Relaxed structures: Sr3ZrTi2O9

In Sr3ZrTi2O9, a fraction x of the Ti atoms was replaced by Hf. Every composition used one cell of 15 atoms with 2 of these sites, and the atoms and the lattice relaxed.

Sr3ZrTi2O9 (Cmmm), unstable to distortion according to a learned potential, relaxed in RPBE (SIESTA):
{"group": "Cmmm", "cell": {"a": 5.717, "b": 17.157, "c": 4.073}, "sites": [["O", "2a", 0, 0, 0], ["O", "4f", 0.25, 0.25, 0.5], ["O", "4i", 0, 0.3297, 0], ["O", "8q", 0.24, 0.4133, 0.5], ["Sr", "2b", 0, 0.5, 0], ["Sr", "4i", 0, 0.1727, 0], ["Ti", "4j", 0, 0.3319, 0.5], ["Zr", "2d", 0, 0, 0.5]]}

Sr3ZrHfTiO9 (Amm2), unstable to distortion according to a learned potential, relaxed in RPBE (SIESTA):
{"group": "Amm2", "cell": {"a": 4.127, "b": 5.818, "c": 17.516}, "sites": [["Hf", "2b", 0.5, 0, 0.3318], ["O", "2a", 0, 0, 0.011], ["O", "2a", 0, 0, 0.3243], ["O", "2a", 0, 0, 0.6669], ["O", "4e", 0.5, 0.2379, 0.5869], ["O", "4e", 0.5, 0.2392, 0.7473], ["O", "4e", 0.5, 0.2484, 0.4166], ["Sr", "2a", 0, 0, 0.1665], ["Sr", "2a", 0, 0, 0.5115], ["Sr", "2a", 0, 0, 0.8201], ["Ti", "2b", 0.5, 0, 0.6662], ["Zr", "2b", 0.5, 0, 0.0001]]}

Sr3ZrHf2O9 (Cmmm), unstable to distortion according to a learned potential, relaxed in LDA (VASP):
{"group": "Cmmm", "cell": {"a": 5.766, "b": 17.3, "c": 4.077}, "sites": [["Hf", "4j", 0, 0.3329, 0.5], ["O", "2a", 0, 0, 0], ["O", "4f", 0.25, 0.25, 0.5], ["O", "4i", 0, 0.3316, 0], ["O", "8q", 0.2479, 0.4162, 0.5], ["Sr", "2b", 0, 0.5, 0], ["Sr", "4i", 0, 0.1681, 0], ["Zr", "2d", 0, 0, 0.5]]}

Sr3ZrHf2O9 (Cmmm), unstable to distortion according to a learned potential, relaxed in RPBE (SIESTA):
{"group": "Cmmm", "cell": {"a": 5.919, "b": 17.757, "c": 4.185}, "sites": [["Hf", "4j", 0, 0.333, 0.5], ["O", "2a", 0, 0, 0], ["O", "4f", 0.25, 0.25, 0.5], ["O", "4i", 0, 0.3326, 0], ["O", "8q", 0.2487, 0.4163, 0.5], ["Sr", "2b", 0, 0.5, 0], ["Sr", "4i", 0, 0.1671, 0], ["Zr", "2d", 0, 0, 0.5]]}
